Relaxed structures: InP

In InP, a fraction x of the P atoms was replaced by N. Every composition used one cell of 8 atoms with 4 of these sites, and the atoms and the lattice relaxed.

In4P3N (P-43m), relaxed in PBE (VASP):
{"group": "P-43m", "cell": {"a": 5.73}, "sites": [["In", "4e", 0.2291, 0.2291, 0.2291], ["N", "1a", 0, 0, 0], ["P", "3c", 0, 0.5, 0.5]]}

In2PN (P-4m2), relaxed in PBE (VASP):
{"group": "P-4m2", "cell": {"a": 3.895, "c": 5.494}, "sites": [["In", "2g", 0, 0.5, 0.7903], ["N", "1a", 0, 0, 0], ["P", "1c", 0.5, 0.5, 0.5]]}

In4PN3 (P-43m), relaxed in PBE (VASP):
{"group": "P-43m", "cell": {"a": 5.279}, "sites": [["In", "4e", 0.2688, 0.2688, 0.2688], ["N", "3c", 0, 0.5, 0.5], ["P", "1a", 0, 0, 0]]}
